Relaxed structures: Hf5MoRu4

Films of Hf5MoRu4 with (101) faces were cut to different thicknesses. Each has the bulk's composition, and bare surfaces. Indices refer to the conventional cell of the ordered crystal (P4/mmm). On the cubic axes of the simpler crystal in which Mo and Ru aren't told apart, (101) is of the type {510}. The in-plane lattice was held at the bulk's, and all atoms relaxed.

The (101) surface of Hf5MoRu4 (P4/mmm), 6.3 Å film, relaxed in r2SCAN:
20
Lattice="16.6824 0 0 0 3.2342 0 0 0 18.6841" pbc="T T F"
Hf 9.551 0 6.572
Ru 1.129 1.617 6.72
Ru 4.6 1.617 7.32
Hf 12.747 0 7.396
Mo 7.755 1.617 7.642
Hf 16.099 0 7.74
Hf 2.64 0 8.173
Ru 10.937 1.617 8.398
Hf 5.794 0 8.961
Ru 14.103 1.617 9.013
Hf 8.999 0 9.723
Ru 0.69 1.617 9.672
Ru 3.856 1.617 10.286
Hf 12.153 0 10.511
Hf 15.377 0 10.944
Mo 7.038 1.617 11.043
Hf 2.046 0 11.288
Ru 10.194 1.617 11.364
Ru 13.664 1.617 11.964
Hf 5.243 0 12.112

The (101) surface of Hf5MoRu4 (P4/mmm), 6.3 Å film, relaxed in PBEsol:
20
Lattice="16.5406 0 0 0 3.2138 0 0 0 18.6841" pbc="T T F"
Hf 9.47 0 6.567
Ru 1.124 1.607 6.75
Ru 4.584 1.607 7.338
Hf 12.629 0 7.403
Mo 7.691 1.607 7.646
Hf 15.949 0 7.75
Hf 2.628 0 8.184
Ru 10.83 1.607 8.405
Hf 5.755 0 8.98
Ru 13.978 1.607 9.017
Hf 8.912 0 9.704
Ru 0.689 1.607 9.667
Ru 3.837 1.607 10.279
Hf 12.04 0 10.5
Hf 15.259 0 10.935
Mo 6.977 1.607 11.039
Hf 2.038 0 11.282
Ru 10.084 1.607 11.346
Ru 13.543 1.607 11.934
Hf 5.197 0 12.117

The (101) surface of Hf5MoRu4 (P4/mmm), 9.5 Å film, relaxed in r2SCAN:
30
Lattice="16.6824 0 0 0 3.2342 0 0 0 21.8366" pbc="T T F"
Hf 9.556 0 6.604
Ru 1.149 1.617 6.719
Hf 12.766 0 7.342
Ru 4.549 1.617 7.32
Mo 7.707 1.617 7.64
Hf 16.095 0 7.689
Hf 2.599 0 8.236
Ru 10.953 1.617 8.399
Hf 5.754 0 8.951
Ru 14.081 1.617 8.998
Ru 0.601 1.617 9.629
Hf 9.019 0 9.72
Ru 3.825 1.617 10.262
Hf 12.208 0 10.429
Hf 15.423 0 10.918
Mo 7.082 1.617 10.918
Hf 1.955 0 11.408
Ru 10.338 1.617 11.574
Hf 5.144 0 12.116
Ru 13.562 1.617 12.208
Ru 0.082 1.617 12.839
Hf 8.41 0 12.885
Ru 3.21 1.617 13.437
Hf 11.564 0 13.601
Hf 14.75 0 14.147
Mo 6.457 1.617 14.197
Hf 1.398 0 14.495
Ru 9.614 1.617 14.517
Ru 13.014 1.617 15.117
Hf 4.608 0 15.232

The (101) surface of Hf5MoRu4 (P4/mmm), 9.5 Å film, relaxed in PBEsol:
30
Lattice="16.5406 0 0 0 3.2138 0 0 0 21.8366" pbc="T T F"
Hf 9.469 0 6.616
Ru 1.146 1.607 6.752
Ru 4.52 1.607 7.348
Hf 12.653 0 7.359
Hf 15.946 0 7.702
Mo 7.647 1.607 7.679
Hf 2.581 0 8.255
Ru 10.851 1.607 8.417
Hf 5.715 0 8.975
Ru 13.96 1.607 9.013
Ru 0.597 1.607 9.632
Hf 8.95 0 9.72
Ru 3.801 1.607 10.268
Hf 12.106 0 10.431
Hf 15.292 0 10.918
Mo 7.021 1.607 10.918
Hf 1.936 0 11.406
Ru 10.242 1.607 11.569
Hf 5.093 0 12.117
Ru 13.446 1.607 12.205
Ru 0.083 1.607 12.823
Hf 8.328 0 12.862
Ru 3.192 1.607 13.42
Hf 11.462 0 13.581
Hf 14.638 0 14.134
Mo 6.396 1.607 14.158
Hf 1.39 0 14.478
Ru 9.523 1.607 14.488
Ru 12.897 1.607 15.085
Hf 4.574 0 15.221

The (101) surface of Hf5MoRu4 (P4/mmm), 12.6 Å film, relaxed in r2SCAN:
40
Lattice="16.6824 0 0 0 3.2342 0 0 0 24.9891" pbc="T T F"
Hf 9.549 0 6.554
Ru 1.176 1.617 6.725
Hf 12.767 0 7.29
Ru 4.547 1.617 7.331
Mo 7.719 1.617 7.618
Hf 16.114 0 7.673
Hf 2.608 0 8.266
Ru 10.961 1.617 8.361
Hf 5.766 0 8.961
Ru 14.079 1.617 8.956
Ru 0.597 1.617 9.627
Hf 9.044 0 9.686
Ru 3.818 1.617 10.264
Hf 12.218 0 10.378
Hf 15.424 0 10.888
Mo 7.135 1.617 10.906
Hf 1.946 0 11.46
Ru 10.367 1.617 11.584
Hf 5.136 0 12.126
Ru 13.531 1.617 12.203
Ru 0.002 1.617 12.786
Hf 8.397 0 12.863
Ru 3.166 1.617 13.405
Hf 11.588 0 13.53
Hf 14.792 0 14.101
Mo 6.398 1.617 14.083
Hf 1.315 0 14.612
Ru 9.715 1.617 14.725
Hf 4.49 0 15.303
Ru 12.937 1.617 15.362
Hf 7.767 0 16.028
Ru 16.137 1.617 16.033
Ru 2.572 1.617 16.628
Hf 10.926 0 16.723
Hf 14.102 0 17.316
Mo 5.815 1.617 17.371
Hf 0.767 0 17.699
Ru 8.987 1.617 17.658
Ru 12.358 1.617 18.264
Hf 3.984 0 18.435

The (101) surface of Hf5MoRu4 (P4/mmm), 12.6 Å film, relaxed in PBEsol:
40
Lattice="16.5406 0 0 0 3.2138 0 0 0 24.9891" pbc="T T F"
Hf 9.462 0 6.582
Ru 1.171 1.607 6.769
Hf 12.65 0 7.316
Ru 4.52 1.607 7.373
Hf 15.963 0 7.697
Mo 7.658 1.607 7.672
Hf 2.59 0 8.295
Ru 10.858 1.607 8.394
Hf 5.728 0 8.998
Ru 13.958 1.607 8.982
Ru 0.591 1.607 9.641
Hf 8.971 0 9.703
Ru 3.794 1.607 10.282
Hf 12.114 0 10.389
Hf 15.29 0 10.896
Mo 7.074 1.607 10.921
Hf 1.927 0 11.464
Ru 10.275 1.607 11.594
Hf 5.091 0 12.134
Ru 13.414 1.607 12.209
Ru 0.004 1.607 12.78
Hf 8.328 0 12.855
Ru 3.144 1.607 13.395
Hf 11.491 0 13.525
Hf 14.669 0 14.093
Mo 6.344 1.607 14.068
Hf 1.304 0 14.6
Ru 9.625 1.607 14.707
Hf 4.447 0 15.287
Ru 12.827 1.607 15.348
Hf 7.691 0 15.991
Ru 16.002 1.607 16.007
Ru 2.561 1.607 16.595
Hf 10.828 0 16.694
Hf 13.997 0 17.292
Mo 5.76 1.607 17.317
Ru 8.899 1.607 17.616
Hf 0.768 0 17.673
Ru 12.247 1.607 18.22
Hf 3.956 0 18.407
